Computed properties of BeCd3Se2Te2 (C2)

This crystal was modelled from Be2SeTe (I-42d) by replacing 75% of the Be by Cd in an ordered pattern.

How was it computed?
Our DFT code relaxed the cell in PBEsol, with our DFT code's soft PAW datasets, plane waves to 420 eV, Gaussian smearing of 0.02 eV. That geometry also served for the hybrid HSE06 (our DFT code). A copy was also relaxed with the machine-learned potential SevenNet-0.

Computing times, on virtual CPUs of a shared AMD EPYC server
Method | k-points | One run
PBEsol (our DFT code) | 7×7×7 | 3 min on 1 CPU
r2SCAN (our DFT code) | 7×7×7 | 2.3 min on 1 CPU
TM (VASP) | 7×7×7 | not given
HISS (our DFT code) | 4×4×4 | 1.8 min on 2 CPUs
HSE06 (our DFT code) | 4×4×4 | 1.8 min on 2 CPUs
SevenNet-0 | n/a | under 1 s on 1 CPU
One run is the wall time to compute the 8-atom cell from scratch, at fixed geometry with those k-points, plus any analysis of its bands, orbitals and charges, which differs between methods.

Spin-orbit coupling is left out of the properties listed below, though the crystal holds Te.

Where are the atoms?
The crystal is monoclinic (C2). Its primitive cell in JSON:
{"lattice_angstrom": [[-5.9757, 2.9645, -3.0331], [-6.0349, -3.0826, 3.0331], [6.0349, 3.0826, 3.0331]], "species": ["Cd", "Cd", "Cd", "Be", "Se", "Se", "Te", "Te"], "fractional": [[0.6033, 0.6174, 0.4709], [0.375, 0.8547, 0.9797], [0.1467, 0.1176, 0.5141], [0.875, 0.4033, 0.0283], [0.2107, 0.7116, 0.448], [0.5393, 0.4873, 0.0009], [0.7678, 0.2685, 0.5573], [0.9822, 0.0395, 0.0007]]}

What does the calculation predict?
Property | PBEsol | HSE06 | SevenNet-0
Band gap (eV) | 0.99 | 1.97 | n/a
Formation energy (eV/atom) | −0.475 | n/a | −0.542
Volume per atom (Å³) | 27.53 | n/a | 29.05
Bulk modulus (GPa) | 51 | n/a | 42

In PBEsol the gap is direct; the valence edge is mainly Te p and Se p.

What is known of its stability?
At 0 K, PBEsol finds no imaginary vibration at the zone centre. Its PBEsol energy of mixing from Be2SeTe and Cd2SeTe in the I-42d structure is +16 meV/atom.